Monoclinic Ga2Al2B2Sb5P from first principles

Ga2Al2B2Sb5P was built from GaAlBAs3 (Imm2; itself made from GaAs by substitution) by replacing As by P, then replacing 83.3% of the P by Sb in an ordered pattern.

We optimised the atoms and lattice with plane-wave r2SCAN in our DFT code, keeping the symmetry. We then ran G0W0@HSE06 (VASP) on the result. For comparison we relaxed it with PBEsol (our DFT code).

Computing times, on virtual CPUs of a shared AMD EPYC server
Method | k-points | One run
r2SCAN (our DFT code) | 6×6×6 | 3 min on 1 CPU
PBEsol (our DFT code) | 6×6×6 | 1.9 min on 1 CPU
M06 (VASP) | 3×3×3 | not given
HSE06 (VASP) | 3×3×3 | not given
G0W0@HSE06 (VASP) | 2×2×2 | not given
evGW@r2SCAN (VASP) | 2×2×2 | not given
One run is the wall time to compute the 12-atom cell from scratch, at fixed geometry with those k-points, plus any analysis of its bands, orbitals and charges, which differs between methods.

The G0W0@HSE06 gap is rough, as its basis and k-mesh aren't fully converged. Spin-orbit coupling is left out of the properties listed below, though the crystal holds Sb. The formation energy's elemental references include orthorhombic P.

The crystal is monoclinic, C2 (No. 5), with a = 5.690 Å, b = 17.586 Å, c = 5.693 Å, β = 90.5°. Its sites are B 4c (0.273, 0.2564, 0.273); Al 4c (0.253, 0.5893, 0.236); Ga 4c (0.266, 0.4030, 0.726); Sb 2a (0, 0.9926, 0), 2b (0, 0.4993, 1/2), 2a (0, 0.6866, 0), 2b (0, 0.1835, 1/2), 2a (0, 0.3227, 0); P 2b (0, 0.8181, 1/2).

Property | r2SCAN | G0W0@HSE06 | PBEsol
Band gap (eV) | 0.10 | 0.62 | 0.00
Formation energy (eV/atom) | 0.067 | n/a | 0.155
Volume per atom (Å³) | 23.73 | n/a | 23.36
Bulk modulus (GPa) | n/a | n/a | 68

The r2SCAN gap is so narrow that the bands may be crossed or inverted. evGW@r2SCAN tends to overestimate gaps. The self-consistent evGW@r2SCAN in the program VASP gives a band gap of 0.51 eV. M06 typically makes a semiconductor's gap 0.5 eV too wide. The hybrid M06 in the program VASP disagrees on the band gap, giving 1.17 eV.

At 0 K, r2SCAN finds no imaginary vibration at the zone centre. In r2SCAN it is unstable against its elements.